Relaxed structures: LiNbO3

One point defect at a time was put into LiNbO3: Li vacancy; O vacancy; Nb vacancy. The perfect cell has 40 atoms. Its lattice was held, and the atoms relaxed.

A neutral Li vacancy in LiNbO3 (R-3), 40-atom cell, spin-polarized, relaxed in PBEsol (VASP):
{"group": "R3", "cell": {"a": 10.385, "c": 14.157}, "sites": [["Li", "3a", 0, 0, 0.3562], ["Li", "9b", 0.0041, 0.5001, 0.6428], ["Li", "9b", 0.0121, 0.5063, 0.3553], ["Nb", "3a", 0, 0, 0.1427], ["Nb", "3a", 0, 0, 0.8494], ["Nb", "9b", 0.0012, 0.5008, 0.8557], ["Nb", "9b", 0.0016, 0.4993, 0.1456], ["O", "9b", 0.0078, 0.6896, 0.5795], ["O", "9b", 0.0102, 0.2035, 0.5798], ["O", "9b", 0.0126, 0.1558, 0.2435], ["O", "9b", 0.0239, 0.3485, 0.0867], ["O", "9b", 0.0239, 0.8475, 0.088], ["O", "9b", 0.1558, 0.676, 0.0912], ["O", "9b", 0.1622, 0.1503, 0.7581], ["O", "9b", 0.1726, 0.0203, 0.9099]]}

A neutral O vacancy in LiNbO3 (R-3), 40-atom cell, relaxed in PBEsol (VASP):
39
Lattice="0 -5.996 -4.7189 -5.1927 2.998 -4.7189 5.1927 2.998 -4.7189" pbc="T T T"
Nb 0.041 0.063 -12.144
O 0.667 -1.375 -10.671
O -1.64 0.091 -10.739
O 0.855 1.267 -10.727
Li -2.727 -1.498 -9.797
Li -0.042 3.015 -9.765
Li 2.585 -1.514 -9.747
Li 0.15 0.195 -9.211
O -3.47 -2.81 -8.247
O 1.583 -2.685 -8.233
O 4.141 -1.609 -8.198
O -3.041 -0.149 -8.209
O 1.881 -0.039 -8.184
O -0.844 1.733 -8.208
O 1.594 2.898 -8.161
O -0.657 4.435 -8.17
Nb -2.519 1.486 -7.399
Nb 2.57 1.493 -7.356
Nb -0.036 -3.093 -7.317
Nb 2.544 -1.533 -6.778
Nb 0.018 3.064 -6.766
Nb -2.545 -1.497 -6.712
O 0.851 -1.723 -5.96
O 3.231 0.047 -5.974
O -1.807 0.067 -5.987
O -4.136 1.554 -5.988
O 1.029 1.663 -5.964
O -1.681 2.795 -5.974
O 0.6 -4.462 -5.947
O -1.568 -2.881 -5.891
O 3.511 2.752 -5.932
Li 0.03 0.023 -5.065
Li -0.153 -2.973 -4.409
Li -2.601 1.513 -4.365
Li 2.609 1.506 -4.382
O -0.697 1.389 -3.458
O -0.896 -1.323 -3.43
O 1.593 -0.164 -3.448
Nb 0.006 -0.093 -2.043

A neutral Nb vacancy in LiNbO3 (R-3), 40-atom cell, spin-polarized, relaxed in PBEsol (VASP):
{"group": "R3", "cell": {"a": 10.385, "c": 14.157}, "sites": [["Li", "3a", 0, 0, 0.3602], ["Li", "3a", 0, 0, 0.6775], ["Li", "9b", 0.0025, 0.4927, 0.3613], ["Li", "9b", 0.164, 0.8216, 0.9752], ["Nb", "3a", 0, 0, 0.1388], ["Nb", "9b", 0.1561, 0.8099, 0.4756], ["Nb", "9b", 0.16, 0.3357, 0.1872], ["O", "9b", 0.0006, 0.3145, 0.4243], ["O", "9b", 0.0026, 0.6808, 0.5734], ["O", "9b", 0.0105, 0.1914, 0.5842], ["O", "9b", 0.0137, 0.1563, 0.2411], ["O", "9b", 0.03, 0.8527, 0.0829], ["O", "9b", 0.1284, 0.4396, 0.5798], ["O", "9b", 0.1602, 0.6812, 0.0901], ["O", "9b", 0.1648, 0.1637, 0.7476]]}
